Relaxed structures: Mg4Rh3Ni

In Mg4Rh3Ni, one Mg atom in 16 (next to 3 Ni and 5 Rh) was replaced by Ca, Zn or Sn. All runs used one cell of 32 atoms, in which the atoms and the lattice relaxed.

Mg4Rh3Ni (R-3m), relaxed in N12 (VASP):
{"group": "R-3m", "cell": {"a": 4.337, "c": 21.222}, "sites": [["Mg", "6c", 0, 0, 0.1252], ["Mg", "6c", 0, 0, 0.3752], ["Ni", "3a", 0, 0, 0], ["Rh", "3b", 0, 0, 0.5], ["Rh", "6c", 0, 0, 0.2519]]}

Mg4Rh3Ni (R-3m), relaxed in HSE06 (our DFT code):
{"group": "R-3m", "cell": {"a": 4.339, "c": 21.248}, "sites": [["Mg", "6c", 0, 0, 0.1253], ["Mg", "6c", 0, 0, 0.3753], ["Ni", "3a", 0, 0, 0], ["Rh", "3b", 0, 0, 0.5], ["Rh", "6c", 0, 0, 0.2524]]}

Ca substituting for Mg (next to 3 Ni and 5 Rh) in Mg4Rh3Ni (R-3m), 1 in 16, relaxed in r2SCAN (our DFT code):
{"group": "R3m", "cell": {"a": 8.747, "c": 21.412}, "sites": [["Ca", "3a", 0, 0, 0.1256], ["Mg", "3a", 0, 0, 0.3748], ["Mg", "3a", 0, 0, 0.625], ["Mg", "3a", 0, 0, 0.8756], ["Mg", "9b", 0.0002, 0.5001, 0.625], ["Mg", "9b", 0.0031, 0.5015, 0.374], ["Mg", "9b", 0.167, 0.3339, 0.4581], ["Mg", "9b", 0.1683, 0.3367, 0.2091], ["Ni", "3a", 0, 0, 0.4993], ["Ni", "9b", 0.013, 0.5065, 0.5015], ["Rh", "3a", 0, 0, 0.2522], ["Rh", "3a", 0, 0, 0.7528], ["Rh", "3a", 0, 0, 0.9969], ["Rh", "9b", 0.1667, 0.3333, 0.3332], ["Rh", "9b", 0.1671, 0.3342, 0.5809], ["Rh", "9b", 0.1717, 0.3434, 0.0842]]}

Ca substituting for Mg (next to 3 Ni and 5 Rh) in Mg4Rh3Ni (R-3m), 1 in 16, relaxed in PBEsol (our DFT code):
{"group": "R3m", "cell": {"a": 8.722, "c": 21.345}, "sites": [["Ca", "3a", 0, 0, 0.6257], ["Mg", "3a", 0, 0, 0.1249], ["Mg", "3a", 0, 0, 0.3755], ["Mg", "3a", 0, 0, 0.8749], ["Mg", "9b", 0.0003, 0.5001, 0.1249], ["Mg", "9b", 0.0025, 0.5012, 0.8743], ["Mg", "9b", 0.1669, 0.3337, 0.9582], ["Mg", "9b", 0.168, 0.336, 0.7088], ["Ni", "3a", 0, 0, 0.9994], ["Ni", "9b", 0.0124, 0.5062, 0.0014], ["Rh", "3a", 0, 0, 0.2525], ["Rh", "3a", 0, 0, 0.4973], ["Rh", "3a", 0, 0, 0.7523], ["Rh", "9b", 0.0001, 0.5, 0.4998], ["Rh", "9b", 0.1671, 0.3341, 0.0812], ["Rh", "9b", 0.1713, 0.3426, 0.5839]]}

Ca substituting for Mg (next to 3 Ni and 5 Rh) in Mg4Rh3Ni (R-3m), 1 in 16, relaxed in N12 (VASP):
{"group": "R3m", "cell": {"a": 8.73, "c": 21.359}, "sites": [["Ca", "3a", 0, 0, 0.6257], ["Mg", "3a", 0, 0, 0.1252], ["Mg", "3a", 0, 0, 0.3756], ["Mg", "3a", 0, 0, 0.8746], ["Mg", "9b", 0.0004, 0.5002, 0.1251], ["Mg", "9b", 0.0028, 0.5014, 0.8741], ["Mg", "9b", 0.167, 0.3339, 0.958], ["Mg", "9b", 0.1684, 0.3367, 0.7091], ["Ni", "3a", 0, 0, 0.9992], ["Ni", "9b", 0.0133, 0.5066, 0.0016], ["Rh", "3a", 0, 0, 0.2525], ["Rh", "3a", 0, 0, 0.497], ["Rh", "3a", 0, 0, 0.7526], ["Rh", "9b", 0.0001, 0.5001, 0.4998], ["Rh", "9b", 0.1672, 0.3344, 0.0812], ["Rh", "9b", 0.1718, 0.3436, 0.5838]]}

Ca substituting for Mg (next to 3 Ni and 5 Rh) in Mg4Rh3Ni (R-3m), 1 in 16, relaxed in r2SCAN+rVV10 (our DFT code):
{"group": "R3m", "cell": {"a": 8.716, "c": 21.336}, "sites": [["Ca", "3a", 0, 0, 0.6256], ["Mg", "3a", 0, 0, 0.125], ["Mg", "3a", 0, 0, 0.3755], ["Mg", "3a", 0, 0, 0.8748], ["Mg", "9b", 0.0002, 0.5001, 0.125], ["Mg", "9b", 0.003, 0.5015, 0.874], ["Mg", "9b", 0.1669, 0.3339, 0.9581], ["Mg", "9b", 0.1683, 0.3366, 0.709], ["Ni", "3a", 0, 0, 0.9994], ["Ni", "9b", 0.0126, 0.5063, 0.0015], ["Rh", "3a", 0, 0, 0.2528], ["Rh", "3a", 0, 0, 0.4971], ["Rh", "3a", 0, 0, 0.7521], ["Rh", "9b", 0.1667, 0.3334, 0.8332], ["Rh", "9b", 0.167, 0.3341, 0.0809], ["Rh", "9b", 0.1716, 0.3431, 0.5842]]}

Ca substituting for Mg (next to 3 Ni and 5 Rh) in Mg4Rh3Ni (R-3m), 1 in 16, relaxed in HSE06 (our DFT code):
{"group": "R3m", "cell": {"a": 8.74, "c": 21.393}, "sites": [["Ca", "3a", 0, 0, 0.6255], ["Mg", "3a", 0, 0, 0.1253], ["Mg", "3a", 0, 0, 0.3756], ["Mg", "3a", 0, 0, 0.8746], ["Mg", "9b", 0.0002, 0.5001, 0.1252], ["Mg", "9b", 0.003, 0.5015, 0.8737], ["Mg", "9b", 0.1671, 0.3341, 0.9579], ["Mg", "9b", 0.1684, 0.3368, 0.7093], ["Ni", "3a", 0, 0, 0.9994], ["Ni", "9b", 0.0128, 0.5064, 0.0015], ["Rh", "3a", 0, 0, 0.2528], ["Rh", "3a", 0, 0, 0.4967], ["Rh", "3a", 0, 0, 0.7524], ["Rh", "9b", 0.1667, 0.3334, 0.8332], ["Rh", "9b", 0.1671, 0.3342, 0.0807], ["Rh", "9b", 0.1719, 0.3439, 0.5843]]}

Zn substituting for Mg (next to 3 Ni and 5 Rh) in Mg4Rh3Ni (R-3m), 1 in 16, relaxed in r2SCAN (our DFT code):
{"group": "R3m", "cell": {"a": 8.659, "c": 21.235}, "sites": [["Mg", "3a", 0, 0, 0.1252], ["Mg", "3a", 0, 0, 0.3749], ["Mg", "3a", 0, 0, 0.8752], ["Mg", "9b", 0.0002, 0.5001, 0.8748], ["Mg", "9b", 0.0005, 0.5002, 0.6249], ["Mg", "9b", 0.1667, 0.3335, 0.4584], ["Mg", "9b", 0.1669, 0.3338, 0.7086], ["Ni", "3a", 0, 0, 0.0003], ["Ni", "9b", 0.1709, 0.3417, 0.3322], ["Rh", "3a", 0, 0, 0.2521], ["Rh", "3a", 0, 0, 0.5019], ["Rh", "3a", 0, 0, 0.7454], ["Rh", "9b", 0, 0.5, 0.7478], ["Rh", "9b", 0.0007, 0.5003, 0.5002], ["Rh", "9b", 0.0063, 0.5031, 0.2531], ["Zn", "3a", 0, 0, 0.6253]]}

Zn substituting for Mg (next to 3 Ni and 5 Rh) in Mg4Rh3Ni (R-3m), 1 in 16, relaxed in PBEsol (our DFT code):
{"group": "R3m", "cell": {"a": 8.64, "c": 21.178}, "sites": [["Mg", "3a", 0, 0, 0.1251], ["Mg", "3a", 0, 0, 0.3747], ["Mg", "3a", 0, 0, 0.8754], ["Mg", "9b", 0.0003, 0.5001, 0.8749], ["Mg", "9b", 0.0004, 0.5002, 0.6251], ["Mg", "9b", 0.1668, 0.3335, 0.4582], ["Mg", "9b", 0.167, 0.3339, 0.7085], ["Ni", "3a", 0, 0, 0.0003], ["Ni", "9b", 0.1713, 0.3425, 0.3321], ["Rh", "3a", 0, 0, 0.2517], ["Rh", "3a", 0, 0, 0.502], ["Rh", "3a", 0, 0, 0.7456], ["Rh", "9b", 0.0007, 0.5004, 0.5002], ["Rh", "9b", 0.0067, 0.5033, 0.2527], ["Rh", "9b", 0.1667, 0.3333, 0.0815], ["Zn", "3a", 0, 0, 0.6253]]}

Zn substituting for Mg (next to 3 Ni and 5 Rh) in Mg4Rh3Ni (R-3m), 1 in 16, relaxed in N12 (VASP):
{"group": "R3m", "cell": {"a": 8.648, "c": 21.181}, "sites": [["Mg", "3a", 0, 0, 0.1252], ["Mg", "3a", 0, 0, 0.3747], ["Mg", "3a", 0, 0, 0.8751], ["Mg", "9b", 0.0003, 0.5002, 0.8747], ["Mg", "9b", 0.0005, 0.5002, 0.6248], ["Mg", "9b", 0.1667, 0.3335, 0.4585], ["Mg", "9b", 0.167, 0.3341, 0.7088], ["Ni", "3a", 0, 0, 0.0003], ["Ni", "9b", 0.1711, 0.3422, 0.3322], ["Rh", "3a", 0, 0, 0.2515], ["Rh", "3a", 0, 0, 0.5017], ["Rh", "3a", 0, 0, 0.7458], ["Rh", "9b", 0.0006, 0.5003, 0.5002], ["Rh", "9b", 0.0065, 0.5033, 0.2528], ["Rh", "9b", 0.1667, 0.3334, 0.0815], ["Zn", "3a", 0, 0, 0.6253]]}

Zn substituting for Mg (next to 3 Ni and 5 Rh) in Mg4Rh3Ni (R-3m), 1 in 16, relaxed in r2SCAN+rVV10 (our DFT code):
{"group": "R3m", "cell": {"a": 8.63, "c": 21.162}, "sites": [["Mg", "3a", 0, 0, 0.1252], ["Mg", "3a", 0, 0, 0.3748], ["Mg", "3a", 0, 0, 0.8753], ["Mg", "9b", 0.0002, 0.5001, 0.8749], ["Mg", "9b", 0.0005, 0.5002, 0.6249], ["Mg", "9b", 0.1667, 0.3335, 0.4583], ["Mg", "9b", 0.1669, 0.3338, 0.7086], ["Ni", "3a", 0, 0, 0.0003], ["Ni", "9b", 0.1708, 0.3416, 0.3322], ["Rh", "3a", 0, 0, 0.2521], ["Rh", "3a", 0, 0, 0.5018], ["Rh", "3a", 0, 0, 0.7455], ["Rh", "9b", 0.0007, 0.5004, 0.5002], ["Rh", "9b", 0.0062, 0.5031, 0.253], ["Rh", "9b", 0.1667, 0.3333, 0.0812], ["Zn", "3a", 0, 0, 0.6253]]}

Zn substituting for Mg (next to 3 Ni and 5 Rh) in Mg4Rh3Ni (R-3m), 1 in 16, relaxed in HSE06 (our DFT code):
{"group": "R3m", "cell": {"a": 8.656, "c": 21.207}, "sites": [["Mg", "3a", 0, 0, 0.1254], ["Mg", "3a", 0, 0, 0.3752], ["Mg", "3a", 0, 0, 0.8749], ["Mg", "9b", 0, 0.5, 0.3753], ["Mg", "9b", 0.0005, 0.5003, 0.6247], ["Mg", "9b", 0.1667, 0.3334, 0.4586], ["Mg", "9b", 0.1668, 0.3336, 0.2081], ["Ni", "3a", 0, 0, 0.0002], ["Ni", "9b", 0.1697, 0.3394, 0.3325], ["Rh", "3a", 0, 0, 0.2523], ["Rh", "3a", 0, 0, 0.5015], ["Rh", "3a", 0, 0, 0.7457], ["Rh", "9b", 0.0001, 0.5001, 0.7476], ["Rh", "9b", 0.0005, 0.5002, 0.5001], ["Rh", "9b", 0.0049, 0.5025, 0.253], ["Zn", "3a", 0, 0, 0.6251]]}

Sn substituting for Mg (next to 3 Ni and 5 Rh) in Mg4Rh3Ni (R-3m), 1 in 16, relaxed in r2SCAN (our DFT code):
{"group": "R3m", "cell": {"a": 8.701, "c": 21.339}, "sites": [["Mg", "3a", 0, 0, 0.3752], ["Mg", "3a", 0, 0, 0.625], ["Mg", "3a", 0, 0, 0.8747], ["Mg", "9b", 0.0003, 0.5002, 0.6251], ["Mg", "9b", 0.0036, 0.5018, 0.3739], ["Mg", "9b", 0.1668, 0.3336, 0.4582], ["Mg", "9b", 0.1686, 0.3373, 0.2094], ["Ni", "3a", 0, 0, 0.4992], ["Ni", "9b", 0.1675, 0.3351, 0.8331], ["Rh", "3a", 0, 0, 0.0005], ["Rh", "3a", 0, 0, 0.2482], ["Rh", "3a", 0, 0, 0.7524], ["Rh", "9b", 0.0007, 0.5004, 0.7523], ["Rh", "9b", 0.002, 0.501, 0.0002], ["Rh", "9b", 0.1675, 0.3351, 0.581], ["Sn", "3a", 0, 0, 0.1256]]}

Sn substituting for Mg (next to 3 Ni and 5 Rh) in Mg4Rh3Ni (R-3m), 1 in 16, relaxed in PBEsol (our DFT code):
{"group": "R3m", "cell": {"a": 8.681, "c": 21.282}, "sites": [["Mg", "3a", 0, 0, 0.3753], ["Mg", "3a", 0, 0, 0.6249], ["Mg", "3a", 0, 0, 0.8746], ["Mg", "9b", 0.0003, 0.5002, 0.6249], ["Mg", "9b", 0.0036, 0.5018, 0.374], ["Mg", "9b", 0.1668, 0.3336, 0.4584], ["Mg", "9b", 0.1687, 0.3373, 0.2092], ["Ni", "3a", 0, 0, 0.4992], ["Ni", "9b", 0.1677, 0.3355, 0.833], ["Rh", "3a", 0, 0, 0.0006], ["Rh", "3a", 0, 0, 0.2484], ["Rh", "3a", 0, 0, 0.7521], ["Rh", "9b", 0.001, 0.5005, 0.752], ["Rh", "9b", 0.002, 0.501, 0.0002], ["Rh", "9b", 0.1676, 0.3351, 0.5813], ["Sn", "3a", 0, 0, 0.1256]]}

Sn substituting for Mg (next to 3 Ni and 5 Rh) in Mg4Rh3Ni (R-3m), 1 in 16, relaxed in N12 (VASP):
{"group": "R3m", "cell": {"a": 8.686, "c": 21.284}, "sites": [["Mg", "3a", 0, 0, 0.1251], ["Mg", "3a", 0, 0, 0.3746], ["Mg", "3a", 0, 0, 0.8751], ["Mg", "9b", 0.0004, 0.5002, 0.1251], ["Mg", "9b", 0.0039, 0.5019, 0.8739], ["Mg", "9b", 0.1667, 0.3334, 0.9581], ["Mg", "9b", 0.1688, 0.3376, 0.7094], ["Ni", "3a", 0, 0, 0.9992], ["Ni", "9b", 0.168, 0.336, 0.333], ["Rh", "3a", 0, 0, 0.2519], ["Rh", "3a", 0, 0, 0.5006], ["Rh", "3a", 0, 0, 0.7484], ["Rh", "9b", 0.0013, 0.5007, 0.252], ["Rh", "9b", 0.002, 0.501, 0.5002], ["Rh", "9b", 0.1676, 0.3351, 0.0814], ["Sn", "3a", 0, 0, 0.6257]]}

Sn substituting for Mg (next to 3 Ni and 5 Rh) in Mg4Rh3Ni (R-3m), 1 in 16, relaxed in r2SCAN+rVV10 (our DFT code):
{"group": "R3m", "cell": {"a": 8.671, "c": 21.268}, "sites": [["Mg", "3a", 0, 0, 0.3752], ["Mg", "3a", 0, 0, 0.6249], ["Mg", "3a", 0, 0, 0.8747], ["Mg", "9b", 0.0003, 0.5002, 0.625], ["Mg", "9b", 0.0035, 0.5018, 0.3739], ["Mg", "9b", 0.1668, 0.3336, 0.4583], ["Mg", "9b", 0.1686, 0.3372, 0.2093], ["Ni", "3a", 0, 0, 0.4992], ["Ni", "9b", 0.1675, 0.335, 0.8331], ["Rh", "3a", 0, 0, 0.0005], ["Rh", "3a", 0, 0, 0.2483], ["Rh", "3a", 0, 0, 0.7524], ["Rh", "9b", 0.0006, 0.5003, 0.7523], ["Rh", "9b", 0.002, 0.501, 0.0002], ["Rh", "9b", 0.1675, 0.3351, 0.581], ["Sn", "3a", 0, 0, 0.1256]]}

Sn substituting for Mg (next to 3 Ni and 5 Rh) in Mg4Rh3Ni (R-3m), 1 in 16, relaxed in HSE06 (our DFT code):
{"group": "R3m", "cell": {"a": 8.692, "c": 21.307}, "sites": [["Mg", "3a", 0, 0, 0.1252], ["Mg", "3a", 0, 0, 0.3748], ["Mg", "3a", 0, 0, 0.875], ["Mg", "9b", 0.0003, 0.5001, 0.1252], ["Mg", "9b", 0.0038, 0.5019, 0.8737], ["Mg", "9b", 0.1668, 0.3335, 0.9581], ["Mg", "9b", 0.1687, 0.3375, 0.7096], ["Ni", "3a", 0, 0, 0.9992], ["Ni", "9b", 0.1678, 0.3356, 0.333], ["Rh", "3a", 0, 0, 0.2524], ["Rh", "3a", 0, 0, 0.5007], ["Rh", "3a", 0, 0, 0.7476], ["Rh", "9b", 0.0014, 0.5007, 0.2525], ["Rh", "9b", 0.0019, 0.501, 0.5002], ["Rh", "9b", 0.1675, 0.3349, 0.081], ["Sn", "3a", 0, 0, 0.6253]]}
